Relaxed structures from a DFT study of InGaZnO4 (R3m) with Ta on 25% of the Ga sites (3.1×10²¹ cm⁻³); crystal with Ga and Zn in separate layers, periodic array of neutral dopants, at the undoped r2SCAN lattice

They can include metastable forms, forms that only their symmetry keeps from distorting, and reference structures, such as a clean host or a free molecule. Many lattices were held, and may come from another functional.

A doped cell (Ga3In4TaZn4O16, net moment 0.6 μB), relaxed in r2SCAN on the undoped crystal's lattice:
{"group": "R3m", "cell": {"a": 6.621, "c": 25.765}, "sites": [["Ga", "9b", 0.0046, 0.5023, 0.0682], ["In", "3a", 0, 0, 0.2858], ["In", "9b", 0.0047, 0.5024, 0.2823], ["O", "3a", 0, 0, 0.1477], ["O", "3a", 0, 0, 0.4029], ["O", "3a", 0, 0, 0.5745], ["O", "3a", 0, 0, 0.992], ["O", "9b", 0.1667, 0.3333, 0.7358], ["O", "9b", 0.1675, 0.3351, 0.9111], ["O", "9b", 0.1686, 0.3371, 0.4773], ["O", "9b", 0.1689, 0.3378, 0.3269], ["Ta", "3a", 0, 0, 0.069], ["Zn", "3a", 0, 0, 0.4988], ["Zn", "9b", 0.0081, 0.5041, 0.5031]]}
